Relaxed structures: CoPtSi4

Films of CoPtSi4 with (11-20) faces were cut to different thicknesses. Each has the bulk's composition, and bare surfaces. Indices refer to the conventional cell of the ordered crystal (R-3m). On the cubic axes of the simpler crystal in which Co and Pt aren't told apart, (11-20) is of the type {110}. The in-plane lattice was held at the bulk's, and all atoms relaxed.

The (11-20) surface of CoPtSi4 (R-3m), 3.9 Å film, relaxed in PBEsol (VASP):
12
Lattice="6.8985 -0.0001 0 -2.1707 6.3414 0 0 0 14.9349" pbc="T T F"
Pt 3.449 0 6.477
Si 3.59 2.481 6.488
Co -1.085 3.171 6.494
Si 1.137 3.86 6.488
Si 5.864 0.81 6.591
Si -1.136 5.531 6.591
Si -0.051 2.36 8.344
Si 4.779 3.981 8.344
Co 0 0 8.441
Si 2.223 0.689 8.447
Si 2.505 5.652 8.447
Pt 2.364 3.171 8.458
